Trigonal ZrNbCSi from first principles

ZrNbCSi was built from TiNbCSi (R3m; itself made from TiNbC2 by substitution) by replacing Ti by Zr.

GPAW relaxed the cell in PBEsol, with GPAW's PBE PAW data sets, plane waves to 550 eV, Gaussian smearing of 0.1 eV. A copy was also relaxed with the machine-learned potential MACE-MPA-0.

Computing times, on virtual CPUs of a shared server
Method | k-points | One run
PBEsol (GPAW) | 14×14×14 | 2.9 min on 8 CPUs
SCAN (VASP) | 14×14×14 | not given
MACE-MPA-0 | n/a | under 1 s on 1 CPU
One run is the wall time to compute the 4-atom cell from scratch, at fixed geometry with those k-points, plus any analysis of its bands, orbitals and charges, which differs between methods.

A machine-learned potential finds that this structure, once disturbed, distorts and gains at least 34 meV per atom. The density of states is a broadened average over interpolated bands, and can be 20% or more from the value at the Fermi level itself. The formation energy's elemental references include diamond-cubic C. The Fermi velocity is from interpolated bands, which at times puts it 10 to 20% too low.

Property | PBEsol | MACE-MPA-0
Formation energy (eV/atom) | −0.637 | −0.598
Volume per atom (Å³) | 14.74 | 15.32
Bulk modulus (GPa) | n/a | 148
Density of states at E_F (states/eV per atom) | 0.67 | n/a
Mean Fermi velocity (10⁵ m/s) | 3.7 | n/a

It has no band gap in PBEsol, and the states at the Fermi level are mainly Nb d and Zr d.

At 0 K, MACE-MPA-0 finds it unstable, with imaginary vibration in a supercell of 16 atoms (down to 62i cm⁻¹).

The crystal is trigonal (R3m). Its primitive cell in POSCAR format:
ZrNbCSi
1.0
1.6022 2.7752 0
-1.6022 2.7752 0
0 -1.8501 6.6301
C Si Zr Nb
1 1 1 1
Direct
0.7465 0.7465 0.2394
0.2542 0.2542 0.7624
0.4786 0.4786 0.4357
0.0208 0.0208 0.0624